Ru6PtNi (P-6m2)

This crystal was modelled from Co6PtNi (P-6m2; itself made from Co3Ni by substitution) by replacing Co by Ru.

Method
PBEsol: plane-wave DFT (VASP), gave the structure
MACE-MPA-0: machine-learned potential, relaxed for itself

Computing times, on virtual CPUs of a shared AMD EPYC server
Method | k-points | One run
PBEsol (VASP) | 8×8×9 | 2.5 min on 2 CPUs
MACE-MPA-0 | n/a | under 1 s on 1 CPU
One run is the wall time to compute the 8-atom cell from scratch, at fixed geometry with those k-points, plus any analysis of its bands, orbitals and charges, which differs between methods.

The properties listed below are for a state with no moment on Ni. The density of states is a broadened average over interpolated bands, and can be 20% or more from the value at the Fermi level itself.

Structure
The crystal is hexagonal (P-6m2). Its primitive cell in JSON:
{"lattice_angstrom": [[2.6806, 0.0, 4.643], [2.6806, 0.0, -4.643], [0.0, 4.2479, 0.0]], "species": ["Ru", "Ru", "Ru", "Ru", "Ru", "Ru", "Ni", "Pt"], "fractional": [[0.1661, 0.3322, 0.0], [0.8293, 0.1707, 0.5], [0.3415, 0.1707, 0.5], [0.8293, 0.6585, 0.5], [0.1661, 0.8339, 0.0], [0.6678, 0.8339, 0.0], [0.6667, 0.3333, 0.0], [0.3333, 0.6667, 0.5]]}

Properties
Property | PBEsol | MACE-MPA-0
Formation energy (eV/atom) | 0.080 | 0.068
Volume per atom (Å³) | 13.22 | 13.68
Bulk modulus (GPa) | n/a | 320
Density of states at E_F (states/eV per atom) | 1.19 | n/a

It has no band gap in PBEsol, and the states at the Fermi level are mainly Ru d.

Stability
At 0 K, MACE-MPA-0 finds no imaginary vibration in a supercell of 64 atoms. In PBEsol it is unstable against its elements.